Relaxed structures: ZnSnAs2

The crystal structure of ZnSnAs2 was changed from I-42d to P-4m2 or R3m. The composition was held, and the atoms and the lattice relaxed within each structure's symmetry.

ZnSnAs2 (I-42d), relaxed in PBEsol+D3(BJ) (GPAW):
{"group": "I-42d", "cell": {"a": 5.778, "c": 11.615}, "sites": [["As", "8d", 0.2236, 0.25, 0.125], ["Sn", "4b", 0, 0, 0.5], ["Zn", "4a", 0, 0, 0]]}

ZnSnAs2 (P-4m2), relaxed in PBEsol (VASP):
{"group": "P-4m2", "cell": {"a": 4.157, "c": 5.799}, "sites": [["As", "2g", 0, 0.5, 0.2225], ["Sn", "1c", 0.5, 0.5, 0.5], ["Zn", "1a", 0, 0, 0]]}

ZnSnAs2 (P-4m2), relaxed in LDA (SIESTA):
{"group": "P-4m2", "cell": {"a": 4.154, "c": 5.77}, "sites": [["As", "2g", 0, 0.5, 0.2219], ["Sn", "1c", 0.5, 0.5, 0.5], ["Zn", "1a", 0, 0, 0]]}

ZnSnAs2 (R3m), relaxed in PBEsol (VASP):
{"group": "R3m", "cell": {"a": 4.143, "c": 20.192}, "sites": [["As", "3a", 0, 0, 0.5087], ["As", "3a", 0, 0, 0.9892], ["Sn", "3a", 0, 0, 0.1169], ["Zn", "3a", 0, 0, 0.6352]]}

ZnSnAs2 (R3m), relaxed in PBEsol+D3(BJ) (GPAW):
{"group": "R3m", "cell": {"a": 4.097, "c": 19.917}, "sites": [["As", "3a", 0, 0, 0.0114], ["As", "3a", 0, 0, 0.4909], ["Sn", "3a", 0, 0, 0.8831], ["Zn", "3a", 0, 0, 0.3647]]}

ZnSnAs2 (R3m), relaxed in LDA (SIESTA):
{"group": "R3m", "cell": {"a": 4.135, "c": 20.119}, "sites": [["As", "3a", 0, 0, 0.5088], ["As", "3a", 0, 0, 0.9888], ["Sn", "3a", 0, 0, 0.1168], ["Zn", "3a", 0, 0, 0.6356]]}
